Relaxed structures: InP

In InP, one In atom in 18 was replaced by Nb, Ta or Re. All runs used one cell of 36 atoms, in which the atoms and the lattice relaxed.

Nb substituting for In in InP (P63mc), 1 in 18, spin-polarized, relaxed in HSE06:
{"group": "R3m", "cell": {"a": 12.491, "c": 20.467}, "sites": [["In", "3a", 0, 0, 0.1109], ["In", "3a", 0, 0, 0.4443], ["In", "9b", 0.1104, 0.2209, 0.6118], ["In", "9b", 0.111, 0.5555, 0.6106], ["In", "9b", 0.111, 0.5555, 0.9446], ["In", "18c", 0.0003, 0.3333, 0.4445], ["Nb", "3a", 0, 0, 0.7795], ["P", "3a", 0, 0, 0.3194], ["P", "3a", 0, 0, 0.6573], ["P", "3a", 0, 0, 0.986], ["P", "9b", 0.1087, 0.2174, 0.8184], ["P", "9b", 0.1109, 0.2218, 0.4866], ["P", "9b", 0.1111, 0.2221, 0.1529], ["P", "18c", 0, 0.3334, 0.6528]]}

Nb substituting for In in InP (P63mc), 1 in 18, spin-polarized, relaxed in PBEsol:
{"group": "R3m", "cell": {"a": 12.445, "c": 20.416}, "sites": [["In", "3a", 0, 0, 0.1105], ["In", "3a", 0, 0, 0.444], ["In", "9b", 0.1105, 0.221, 0.6122], ["In", "9b", 0.111, 0.2219, 0.9437], ["In", "9b", 0.1111, 0.2221, 0.2778], ["In", "18c", 0.0003, 0.3328, 0.4443], ["Nb", "3a", 0, 0, 0.7798], ["P", "3a", 0, 0, 0.3194], ["P", "3a", 0, 0, 0.6599], ["P", "3a", 0, 0, 0.9859], ["P", "9b", 0.1072, 0.2145, 0.8177], ["P", "9b", 0.1107, 0.2213, 0.4872], ["P", "9b", 0.1109, 0.2219, 0.1529], ["P", "18c", 0.0003, 0.3334, 0.986]]}

Nb substituting for In in InP (P63mc), 1 in 18, spin-polarized, relaxed in r2SCAN:
{"group": "R3m", "cell": {"a": 12.497, "c": 20.501}, "sites": [["In", "3a", 0, 0, 0.1108], ["In", "3a", 0, 0, 0.4442], ["In", "9b", 0.1104, 0.2207, 0.6117], ["In", "9b", 0.111, 0.5555, 0.9445], ["In", "9b", 0.111, 0.5555, 0.6105], ["In", "18c", 0.0003, 0.3334, 0.4445], ["Nb", "3a", 0, 0, 0.7795], ["P", "3a", 0, 0, 0.3194], ["P", "3a", 0, 0, 0.6578], ["P", "3a", 0, 0, 0.986], ["P", "9b", 0.1083, 0.2167, 0.8183], ["P", "9b", 0.1109, 0.2217, 0.4867], ["P", "9b", 0.111, 0.2221, 0.1529], ["P", "18c", 0, 0.3333, 0.9861]]}

Nb substituting for In in InP (P63mc), 1 in 18, spin-polarized, relaxed in r2SCAN+rVV10:
{"group": "R3m", "cell": {"a": 12.451, "c": 20.434}, "sites": [["In", "3a", 0, 0, 0.444], ["In", "3a", 0, 0, 0.7775], ["In", "9b", 0.1103, 0.2207, 0.945], ["In", "9b", 0.1109, 0.5555, 0.9438], ["In", "9b", 0.111, 0.5555, 0.2778], ["In", "18c", 0.0003, 0.3333, 0.7778], ["Nb", "3a", 0, 0, 0.113], ["P", "3a", 0, 0, 0.3193], ["P", "3a", 0, 0, 0.6528], ["P", "3a", 0, 0, 0.9913], ["P", "9b", 0.1085, 0.2169, 0.1516], ["P", "9b", 0.1109, 0.2217, 0.82], ["P", "9b", 0.111, 0.2221, 0.4863], ["P", "18c", 0, 0.3332, 0.3195]]}

Ta substituting for In in InP (P63mc), 1 in 18, spin-polarized, relaxed in HSE06:
{"group": "R3m", "cell": {"a": 12.486, "c": 20.467}, "sites": [["In", "3a", 0, 0, 0.4443], ["In", "3a", 0, 0, 0.7775], ["In", "9b", 0.1104, 0.2208, 0.9452], ["In", "9b", 0.111, 0.5555, 0.2778], ["In", "9b", 0.111, 0.222, 0.2772], ["In", "18c", 0.0005, 0.3334, 0.7778], ["P", "3a", 0, 0, 0.3195], ["P", "3a", 0, 0, 0.6527], ["P", "3a", 0, 0, 0.9916], ["P", "9b", 0.1077, 0.2154, 0.1514], ["P", "9b", 0.1108, 0.2216, 0.82], ["P", "9b", 0.1111, 0.2222, 0.4862], ["P", "18c", 0, 0.3335, 0.986], ["Ta", "3a", 0, 0, 0.1129]]}

Ta substituting for In in InP (P63mc), 1 in 18, spin-polarized, relaxed in PBEsol (doubtful):
{"group": "R3m", "cell": {"a": 12.442, "c": 20.432}, "sites": [["In", "3a", 0, 0, 0.4436], ["In", "3a", 0, 0, 0.7773], ["In", "9b", 0.1106, 0.2211, 0.9459], ["In", "9b", 0.1108, 0.2216, 0.2769], ["In", "9b", 0.111, 0.2221, 0.6108], ["In", "18c", 0.0005, 0.3324, 0.7775], ["P", "3a", 0, 0, 0.3192], ["P", "3a", 0, 0, 0.6527], ["P", "3a", 0, 0, 0.9953], ["P", "9b", 0.1057, 0.2114, 0.1504], ["P", "9b", 0.1104, 0.2209, 0.821], ["P", "9b", 0.1109, 0.2218, 0.486], ["P", "18c", 0.0005, 0.3335, 0.3192], ["Ta", "3a", 0, 0, 0.1137]]}

Ta substituting for In in InP (P63mc), 1 in 18, spin-polarized, relaxed in r2SCAN:
{"group": "R3m", "cell": {"a": 12.493, "c": 20.501}, "sites": [["In", "3a", 0, 0, 0.1109], ["In", "3a", 0, 0, 0.4441], ["In", "9b", 0.1104, 0.2208, 0.6119], ["In", "9b", 0.111, 0.222, 0.9438], ["In", "9b", 0.111, 0.5555, 0.9445], ["In", "18c", 0.0005, 0.3334, 0.4444], ["P", "3a", 0, 0, 0.3194], ["P", "3a", 0, 0, 0.6589], ["P", "3a", 0, 0, 0.9863], ["P", "9b", 0.1073, 0.2146, 0.8179], ["P", "9b", 0.1107, 0.2215, 0.4868], ["P", "9b", 0.1111, 0.2222, 0.1529], ["P", "18c", 0.0001, 0.3335, 0.6528], ["Ta", "3a", 0, 0, 0.7795]]}

Ta substituting for In in InP (P63mc), 1 in 18, spin-polarized, relaxed in r2SCAN+rVV10:
{"group": "R3m", "cell": {"a": 12.446, "c": 20.431}, "sites": [["In", "3a", 0, 0, 0.1108], ["In", "3a", 0, 0, 0.4441], ["In", "9b", 0.1103, 0.2205, 0.6118], ["In", "9b", 0.111, 0.5555, 0.9445], ["In", "9b", 0.111, 0.2221, 0.9437], ["In", "18c", 0.0005, 0.3334, 0.4444], ["P", "3a", 0, 0, 0.3194], ["P", "3a", 0, 0, 0.6589], ["P", "3a", 0, 0, 0.9862], ["P", "9b", 0.1074, 0.2148, 0.8179], ["P", "9b", 0.1108, 0.2215, 0.4868], ["P", "9b", 0.1111, 0.2221, 0.153], ["P", "18c", 0.0001, 0.3332, 0.9861], ["Ta", "3a", 0, 0, 0.7796]]}

Re substituting for In in InP (P63mc), 1 in 18, relaxed in HSE06:
{"group": "R3m", "cell": {"a": 12.436, "c": 20.413}, "sites": [["In", "3a", 0, 0, 0.1118], ["In", "3a", 0, 0, 0.4435], ["In", "9b", 0.1095, 0.219, 0.6134], ["In", "9b", 0.1098, 0.2196, 0.9426], ["In", "9b", 0.1107, 0.5553, 0.9442], ["In", "18c", 0.0028, 0.3348, 0.4443], ["P", "3a", 0, 0, 0.3189], ["P", "3a", 0, 0, 0.6649], ["P", "3a", 0, 0, 0.9874], ["P", "9b", 0.1019, 0.2038, 0.8158], ["P", "9b", 0.1103, 0.2206, 0.4878], ["P", "9b", 0.1104, 0.5552, 0.8193], ["P", "18c", 0.0003, 0.3344, 0.6524], ["Re", "3a", 0, 0, 0.7796]]}

Re substituting for In in InP (P63mc), 1 in 18, relaxed in PBEsol:
{"group": "R3m", "cell": {"a": 12.382, "c": 20.345}, "sites": [["In", "3a", 0, 0, 0.1118], ["In", "3a", 0, 0, 0.443], ["In", "9b", 0.1092, 0.2185, 0.6133], ["In", "9b", 0.1098, 0.2196, 0.9424], ["In", "9b", 0.1104, 0.5552, 0.9442], ["In", "18c", 0.0029, 0.335, 0.4444], ["P", "3a", 0, 0, 0.3187], ["P", "3a", 0, 0, 0.666], ["P", "3a", 0, 0, 0.9874], ["P", "9b", 0.101, 0.2021, 0.8155], ["P", "9b", 0.1102, 0.2205, 0.4878], ["P", "9b", 0.1104, 0.5552, 0.8194], ["P", "18c", 0.0003, 0.3343, 0.6525], ["Re", "3a", 0, 0, 0.7795]]}

Re substituting for In in InP (P63mc), 1 in 18, relaxed in r2SCAN:
{"group": "R3m", "cell": {"a": 12.444, "c": 20.451}, "sites": [["In", "3a", 0, 0, 0.445], ["In", "3a", 0, 0, 0.7767], ["In", "9b", 0.1094, 0.2188, 0.9467], ["In", "9b", 0.1098, 0.2196, 0.2758], ["In", "9b", 0.1106, 0.5553, 0.2776], ["In", "18c", 0.0028, 0.3349, 0.7777], ["P", "3a", 0, 0, 0.3208], ["P", "3a", 0, 0, 0.6523], ["P", "3a", 0, 0, 0.9987], ["P", "9b", 0.1014, 0.2028, 0.1489], ["P", "9b", 0.1103, 0.2206, 0.8211], ["P", "9b", 0.1105, 0.5552, 0.1528], ["P", "18c", 0.0003, 0.3344, 0.9858], ["Re", "3a", 0, 0, 0.1128]]}

Re substituting for In in InP (P63mc), 1 in 18, relaxed in r2SCAN+rVV10:
{"group": "R3m", "cell": {"a": 12.396, "c": 20.382}, "sites": [["In", "3a", 0, 0, 0.4449], ["In", "3a", 0, 0, 0.7766], ["In", "9b", 0.1093, 0.2186, 0.9466], ["In", "9b", 0.1099, 0.2197, 0.2756], ["In", "9b", 0.1106, 0.5553, 0.2776], ["In", "18c", 0.0026, 0.3348, 0.7776], ["P", "3a", 0, 0, 0.3207], ["P", "3a", 0, 0, 0.6523], ["P", "3a", 0, 0, 0.9988], ["P", "9b", 0.1016, 0.2032, 0.1489], ["P", "9b", 0.1103, 0.2206, 0.8212], ["P", "9b", 0.1105, 0.5552, 0.1528], ["P", "18c", 0.0004, 0.3344, 0.9858], ["Re", "3a", 0, 0, 0.1129]]}
